Orthorhombic HfNbFe from first principles

HfNbFe was built from TaVMn (Imma) by replacing V by Nb, then replacing Mn by Fe, then replacing Ta by Hf.

Method
Our DFT code relaxed the cell in r2SCAN, with our DFT code's soft PAW datasets, plane waves to 500 eV, Gaussian smearing of 0.1 eV. That geometry also served for PBEsol+SOC (VASP). A copy was also relaxed with the hybrid HSE06 (our DFT code) and PBEsol (our DFT code).

Computing times, on virtual CPUs of a shared AMD EPYC server
Method | k-points | One run
r2SCAN (our DFT code) | 9×9×9 | 82 s on 1 CPU
PBEsol (our DFT code) | 9×9×9 | 55 s on 1 CPU
PBEsol+SOC (VASP) | 9×9×9 | not given
LAK (VASP) | 9×9×9 | not given
HSE06 (our DFT code) | 7×7×7 | 55 s on 6 CPUs
HISS (our DFT code) | 7×7×7 | 48 s on 6 CPUs
One run is the wall time to compute the 6-atom cell from scratch, at fixed geometry with those k-points, plus any analysis of its bands, orbitals and charges, which differs between methods.

The properties listed below are for a state with no moment on Fe. HSE06 tends to make a metal's bands too wide and its moments too large, so a GGA is often nearer to measurement. The density of states is a broadened average over interpolated bands, and can be 20% or more from the value at the Fermi level itself.

Properties
Property | r2SCAN | HSE06 | PBEsol | PBEsol+SOC
Formation energy (eV/atom) | 0.027 | 0.298 | −0.168 | n/a
Volume per atom (Å³) | 16.55 | 16.51 | 16.18 | n/a
Bulk modulus (GPa) | n/a | 180 | 183 | n/a
Density of states at E_F (states/eV per atom) | 0.77 | 0.53 | 0.86 | 0.85
Shear modulus (GPa) | n/a | 74 | 65 | n/a
Debye temperature from elasticity (K) | n/a | 341 | 318 | n/a
Highest phonon at Γ (cm⁻¹) | 310 | 315 | 318 | n/a

It has no band gap in r2SCAN, and the states at the Fermi level are mainly Fe d, Nb d and Hf d. It has none in HSE06 or HISS either.

Stability
At 0 K, r2SCAN finds no imaginary vibration at the zone centre. In r2SCAN it is unstable against its elements.

Structure
The crystal is orthorhombic (Imma). Its primitive cell in extended XYZ format, in Å:
6
Lattice="-2.7491 2.6785 3.3718 2.7491 -2.6785 3.3718 2.7491 2.6785 -3.3718" pbc="T T T"
Nb 1.375 1.339 1.686
Nb -1.375 1.339 1.686
Fe 0 0 0
Fe 0 2.678 0
Hf 0 1.339 4.328
Hf 2.749 1.339 -0.956